Relaxed structures: PbN3Br

Films of PbN3Br with (010) faces were cut to different thicknesses. Each has the bulk's composition, and bare surfaces. The in-plane lattice was held at the bulk's, and all atoms relaxed.

PbN3Br (Pnma), relaxed in HSE06:
{"group": "Pnma", "cell": {"a": 8.01, "b": 4.271, "c": 11.811}, "sites": [["Br", "4c", 0.1493, 0.25, 0.5888], ["N", "4c", 0.0049, 0.25, 0.1005], ["N", "4c", 0.0689, 0.25, 0.1922], ["N", "4c", 0.131, 0.25, 0.2789], ["Pb", "4c", 0.2179, 0.25, 0.941]]}

The (010) surface of PbN3Br (Pnma), 4.2 Å film, relaxed in r2SCAN:
20
Lattice="11.2623 0 0 0 7.947 0 0 0 15.0988" pbc="T T F"
N 3.192 1.137 6.028
N 2.439 5.111 6.028
N 2.168 0.649 6.277
N 3.463 4.623 6.277
Br 6.968 1.07 6.398
Br 9.925 5.043 6.398
N 1.105 0.176 6.503
N 4.526 4.15 6.503
Pb 10.352 1.925 7.277
Pb 6.541 5.898 7.277
Pb 4.721 2.049 7.822
Pb 0.91 6.022 7.822
N 6.736 3.797 8.596
N 10.157 7.771 8.596
Br 1.337 2.904 8.701
Br 4.294 6.877 8.701
N 7.799 3.324 8.822
N 9.094 7.298 8.822
N 8.824 2.836 9.07
N 8.07 6.81 9.07

The (010) surface of PbN3Br (Pnma), 4.2 Å film, relaxed in PBEsol:
20
Lattice="11.2308 0 0 0 7.8368 0 0 0 15.0988" pbc="T T F"
N 3.169 1.159 5.974
N 2.446 5.078 5.974
N 2.135 0.684 6.233
N 3.481 4.602 6.233
Br 7.002 1.008 6.439
Br 9.844 4.926 6.439
N 1.066 0.22 6.477
N 4.549 4.138 6.477
Pb 10.316 1.903 7.327
Pb 6.53 5.822 7.327
Pb 4.701 2.015 7.772
Pb 0.914 5.934 7.772
N 6.681 3.698 8.622
N 10.165 7.617 8.622
Br 1.386 2.911 8.66
Br 4.229 6.829 8.66
N 7.75 3.235 8.865
N 9.096 7.153 8.865
N 8.784 2.759 9.124
N 8.062 6.678 9.124

The (010) surface of PbN3Br (Pnma), 4.2 Å film, relaxed in r2SCAN+rVV10:
20
Lattice="10.9965 0 0 0 7.879 0 0 0 15.0988" pbc="T T F"
N 3.164 1.103 5.985
N 2.335 5.043 5.985
N 2.138 0.619 6.239
N 3.36 4.558 6.239
Br 6.91 1.076 6.444
Br 9.585 5.016 6.444
N 1.076 0.149 6.476
N 4.422 4.088 6.476
Pb 10.08 1.908 7.254
Pb 6.415 5.848 7.254
Pb 4.582 2.031 7.844
Pb 0.917 5.971 7.844
N 6.574 3.791 8.623
N 9.92 7.73 8.623
Br 1.412 2.863 8.655
Br 4.086 6.803 8.655
N 7.636 3.321 8.86
N 8.858 7.26 8.86
N 8.662 2.836 9.114
N 7.833 6.776 9.114

The (010) surface of PbN3Br (Pnma), 4.2 Å film, relaxed in HSE06:
20
Lattice="11.8133 0 0 0 8.0082 0 0 0 15.0988" pbc="T T F"
Br 7.025 1.018 6.191
N 3.218 1.203 6.157
Br 10.695 5.022 6.191
N 2.688 5.207 6.157
N 2.197 0.735 6.388
N 3.71 4.739 6.388
N 1.127 0.27 6.603
N 4.779 4.274 6.603
Pb 10.977 1.906 7.295
Pb 6.743 5.91 7.295
Pb 5.07 2.099 7.804
Pb 0.836 6.103 7.804
N 7.034 3.734 8.496
N 10.686 7.738 8.496
N 8.103 3.269 8.711
N 9.616 7.273 8.711
N 9.125 2.801 8.942
Br 1.119 2.986 8.908
N 8.595 6.805 8.942
Br 4.788 6.99 8.908

The (010) surface of PbN3Br (Pnma), 6.3 Å film, relaxed in r2SCAN:
30
Lattice="11.2623 0 0 0 7.947 0 0 0 17.1976" pbc="T T F"
Br 7.548 0.664 5.882
Br 9.346 4.637 5.882
N 3.179 1.354 6.556
Pb 10.21 1.905 6.555
N 2.452 5.327 6.556
Pb 6.683 5.879 6.555
N 2.178 0.791 6.723
N 3.453 4.764 6.723
N 1.139 0.237 6.887
N 4.492 4.211 6.887
Pb 4.558 2.359 8.599
N 8.905 2.435 8.599
Br 0.811 3.125 8.599
N 7.912 3.065 8.599
N 6.927 3.682 8.599
Pb 1.073 6.333 8.599
N 7.989 6.408 8.599
N 8.981 7.038 8.599
Br 4.82 7.099 8.599
N 9.966 7.656 8.599
N 1.139 0.237 10.311
N 4.492 4.211 10.311
N 2.178 0.791 10.475
N 3.453 4.764 10.475
N 3.179 1.354 10.641
Pb 10.21 1.905 10.643
N 2.452 5.327 10.641
Pb 6.683 5.879 10.643
Br 7.548 0.664 11.315
Br 9.346 4.637 11.315

The (010) surface of PbN3Br (Pnma), 6.3 Å film, relaxed in PBEsol:
30
Lattice="11.2308 0 0 0 7.8368 0 0 0 17.1976" pbc="T T F"
Br 7.595 0.564 5.826
Br 9.251 4.483 5.826
N 3.209 1.37 6.593
Pb 10.167 1.815 6.581
N 2.406 5.288 6.593
Pb 6.679 5.734 6.581
N 2.19 0.816 6.733
N 3.425 4.735 6.733
N 1.144 0.265 6.872
N 4.472 4.184 6.872
Pb 4.54 2.325 8.599
N 8.828 2.393 8.599
N 7.85 3.044 8.599
Br 0.747 3.119 8.599
N 6.866 3.683 8.599
Pb 1.076 6.244 8.599
N 8.018 6.311 8.599
Br 4.869 7.038 8.599
N 8.997 6.963 8.599
N 9.98 7.602 8.599
N 1.144 0.265 10.325
N 4.472 4.184 10.325
N 2.19 0.816 10.464
N 3.425 4.735 10.464
N 3.209 1.37 10.604
Pb 10.167 1.815 10.617
N 2.406 5.288 10.604
Pb 6.679 5.734 10.617
Br 7.595 0.564 11.371
Br 9.251 4.483 11.371

The (010) surface of PbN3Br (Pnma), 6.3 Å film, relaxed in r2SCAN+rVV10:
30
Lattice="10.9965 0 0 0 7.879 0 0 0 17.1976" pbc="T T F"
Br 7.299 0.802 6.008
Br 9.196 4.742 6.008
N 3.155 1.233 6.38
N 2.343 5.173 6.38
N 2.15 0.705 6.607
Pb 10.023 1.92 6.551
N 3.348 4.644 6.607
Pb 6.472 5.86 6.551
N 1.102 0.185 6.852
N 4.396 4.125 6.852
Pb 4.397 2.348 8.599
N 8.798 2.522 8.599
Br 1.035 3.023 8.599
N 7.773 3.1 8.599
N 6.764 3.675 8.599
Pb 1.101 6.287 8.599
N 7.697 6.461 8.599
Br 4.463 6.962 8.599
N 8.721 7.039 8.599
N 9.731 7.615 8.599
N 1.102 0.185 10.345
N 4.396 4.125 10.345
N 2.15 0.705 10.59
Pb 10.023 1.92 10.647
N 3.348 4.644 10.59
Pb 6.472 5.86 10.647
N 3.155 1.233 10.817
N 2.343 5.173 10.817
Br 7.299 0.802 11.189
Br 9.196 4.742 11.189

The (010) surface of PbN3Br (Pnma), 8.4 Å film, relaxed in r2SCAN:
40
Lattice="11.2623 0 0 0 7.947 0 0 0 19.2964" pbc="T T F"
N 3.22 0.978 6.122
N 2.411 4.952 6.122
Br 6.989 1.011 6.205
Br 9.904 4.985 6.205
N 2.176 0.509 6.309
N 3.455 4.482 6.309
N 1.095 0.045 6.475
N 4.536 4.018 6.475
Pb 10.321 1.756 6.848
Pb 6.572 5.73 6.848
Pb 4.86 1.915 7.889
Pb 0.771 5.888 7.889
N 6.867 3.805 8.376
N 10.026 7.778 8.376
Br 1.084 2.771 8.529
N 7.92 3.291 8.534
Br 4.547 6.744 8.529
N 8.973 7.264 8.534
N 8.928 2.747 8.727
N 7.965 6.721 8.727
N 3.297 1.226 10.57
N 2.334 5.2 10.57
N 2.289 0.683 10.762
Br 6.715 1.203 10.768
N 3.342 4.656 10.762
Br 10.179 5.176 10.768
N 1.236 0.169 10.921
N 4.395 4.142 10.921
Pb 10.491 2.059 11.407
Pb 6.403 6.032 11.407
Pb 4.69 2.217 12.448
Pb 0.941 6.191 12.448
N 6.726 3.929 12.821
N 10.167 7.902 12.821
N 7.807 3.465 12.987
N 9.086 7.438 12.987
Br 1.358 2.962 13.092
Br 4.273 6.936 13.092
N 8.851 2.995 13.174
N 8.042 6.969 13.174

The (010) surface of PbN3Br (Pnma), 8.4 Å film, relaxed in PBEsol:
40
Lattice="11.2308 0 0 0 7.8368 0 0 0 19.2964" pbc="T T F"
N 3.214 0.965 6.209
N 2.401 4.883 6.209
Br 7.04 0.943 6.282
Br 9.806 4.861 6.282
N 2.154 0.51 6.382
N 3.461 4.428 6.382
N 1.063 0.056 6.537
N 4.553 3.974 6.537
Pb 10.253 1.718 6.89
Pb 6.594 5.637 6.89
Pb 4.878 1.853 7.955
Pb 0.738 5.771 7.955
N 6.857 3.717 8.427
N 9.99 7.636 8.427
Br 1.043 2.746 8.561
N 7.912 3.21 8.609
Br 4.572 6.665 8.561
N 8.934 7.129 8.609
N 8.928 2.671 8.816
N 7.919 6.589 8.816
N 3.312 1.247 10.48
N 2.303 5.166 10.48
N 2.297 0.708 10.687
Br 6.659 1.172 10.736
N 3.319 4.627 10.687
Br 10.188 5.09 10.736
N 1.241 0.201 10.869
N 4.374 4.12 10.869
Pb 10.493 2.066 11.342
Pb 6.353 5.984 11.342
Pb 4.637 2.2 12.406
Pb 0.978 6.119 12.406
N 6.678 3.863 12.759
N 10.168 7.781 12.759
N 7.77 3.409 12.914
N 9.077 7.327 12.914
Br 1.425 2.976 13.014
Br 4.191 6.894 13.014
N 8.83 2.953 13.087
N 8.017 6.872 13.087

The (010) surface of PbN3Br (Pnma), 8.4 Å film, relaxed in r2SCAN+rVV10:
40
Lattice="10.9965 0 0 0 7.879 0 0 0 19.2964" pbc="T T F"
N 3.197 0.989 6.12
N 2.301 4.929 6.12
N 2.156 0.515 6.316
Br 6.867 1.06 6.279
N 3.342 4.454 6.316
Br 9.627 5 6.279
N 1.08 0.047 6.498
N 4.418 3.987 6.498
Pb 10.069 1.78 6.845
Pb 6.425 5.719 6.845
Pb 4.7 1.944 7.98
Pb 0.798 5.883 7.98
Br 1.14 2.755 8.53
N 6.693 3.85 8.455
Br 4.358 6.695 8.53
N 9.802 7.789 8.455
N 7.743 3.323 8.585
N 8.752 7.262 8.585
N 8.75 2.769 8.749
N 7.745 6.709 8.749
N 3.252 1.17 10.547
N 2.246 5.11 10.547
N 2.245 0.617 10.711
N 3.253 4.556 10.711
N 1.195 0.089 10.841
Br 6.639 1.184 10.767
N 4.304 4.029 10.841
Br 9.856 5.124 10.767
Pb 10.198 1.996 11.316
Pb 6.296 5.935 11.316
Pb 4.571 2.16 12.451
Pb 0.927 6.099 12.451
N 6.579 3.892 12.799
N 9.916 7.832 12.799
Br 1.369 2.879 13.017
N 7.655 3.425 12.98
Br 4.129 6.819 13.017
N 8.84 7.364 12.98
N 8.695 2.95 13.176
N 7.799 6.89 13.176

The (010) surface of PbN3Br (Pnma), 8.4 Å film, relaxed in HSE06:
40
Lattice="11.8133 0 0 0 8.0082 0 0 0 19.2964" pbc="T T F"
Br 7.135 0.886 5.976
Br 10.585 4.89 5.976
N 3.252 0.908 6.15
N 2.655 4.912 6.15
N 2.203 0.474 6.296
N 3.704 4.478 6.296
N 1.105 0.035 6.43
N 4.801 4.039 6.43
Pb 10.941 1.677 6.786
Pb 6.779 5.681 6.786
Pb 5.241 1.912 7.746
Pb 0.666 5.916 7.746
N 7.192 3.661 8.137
N 10.528 7.665 8.137
N 8.257 3.187 8.34
N 9.463 7.191 8.34
Br 0.96 2.731 8.575
N 9.267 2.693 8.566
Br 4.946 6.735 8.575
N 8.452 6.697 8.566
N 3.361 1.311 10.73
Br 6.867 1.273 10.721
N 2.546 5.315 10.73
Br 10.853 5.277 10.721
N 2.35 0.818 10.956
N 3.556 4.822 10.956
N 1.285 0.343 11.159
N 4.621 4.347 11.159
Pb 11.148 2.092 11.55
Pb 6.572 6.096 11.55
Pb 5.034 2.328 12.51
Pb 0.873 6.332 12.51
N 7.012 3.969 12.867
N 10.708 7.973 12.867
N 8.109 3.53 13
N 9.61 7.534 13
N 9.158 3.096 13.147
N 8.562 7.1 13.147
Br 1.228 3.118 13.321
Br 4.679 7.122 13.321
